Crystal record: GdIrSn (Pnma)

The starting structure is that of SrPtSn (Pnma), with Sr replaced by Gd, and Pt replaced by Ir.

Method
VASP relaxed the atoms and the lattice in PBE+U, with PBE PAW potentials (Sn_d, Gd, Ir), a 520 eV cutoff, Gaussian smearing of 0.1 eV, U = 6 eV on Gd f and 4×6×3 k-points along the computed cell's own vectors. The spins are collinear and spin–orbit coupling is left out, so no moment has an orbital part. An atom's moment is the part within a sphere round it, so the atoms' moments needn't add up to the cell's. In a test, a search of spin orders like the one below ended with antiparallel spins for three in four known antiferromagnets, and with parallel ones for seven in eight ferromagnets.

Computing times, on virtual CPUs of a shared Intel Xeon server
Method | k-points | Work | Runs | Total CPU time
PBE+U (VASP) | 4×6×3 | 1 cell of 12 atoms, relaxed | 5 | 33 h
A total includes any relaxation, mostly from another method's geometry, and further runs for band edges, spin states, other properties or references, whose cells and meshes can differ.

The PBE+U formation energy is against the pure elements, each relaxed by the same method, and has no fitted corrections. In a test on known compounds, such values lay typically 0.05 eV per atom from measured enthalpies, and over 0.18 in one case of ten. It doesn't show whether the crystal is stable against other compounds.

Structure
The crystal is orthorhombic (Pnma). Its 12-atom cell in fractional coordinates:
a, b, c = 7.101, 4.589, 8.092 Å; α, β, γ = 90°, 90°, 90°
Sn 0.3388 0.75 0.4279
Sn 0.1612 0.25 0.9279
Sn 0.6612 0.25 0.5721
Sn 0.8388 0.75 0.0721
Gd 0.9769 0.75 0.686
Gd 0.0231 0.25 0.314
Gd 0.4769 0.75 0.814
Gd 0.5231 0.25 0.186
Ir 0.769 0.25 0.8949
Ir 0.269 0.25 0.6051
Ir 0.731 0.75 0.3949
Ir 0.231 0.75 0.1051

Spin moments in μB, in the same order of atoms:
PBE+U: −0.01 −0.01 −0.01 −0.01 6.91 6.91 6.91 6.91 −0.07 −0.07 −0.07 −0.07

Results
Net spin moment of the 12-atom cell: PBE+U gives 28.64 μB
Formation energy: PBE+U gives −0.779 eV/atom
Volume: PBE+U gives 21.97 Å³ per atom

In PBE+U the state given has parallel spins, and no gap or one of under 0.1 eV. Its spins started with sizes of 7 μB on Gd. The crystal was first relaxed from a start with parallel spins, and two other patterns of signs were then tried at that geometry. The first state is the one given. The nearest other had antiparallel spins that cancel, and lay 2 meV per atom of Gd above it. So small a difference leaves the true order open. The relaxation kept the symmetry of the atoms and their starting spins. Any distortions of under 0.02 Å were then averaged out.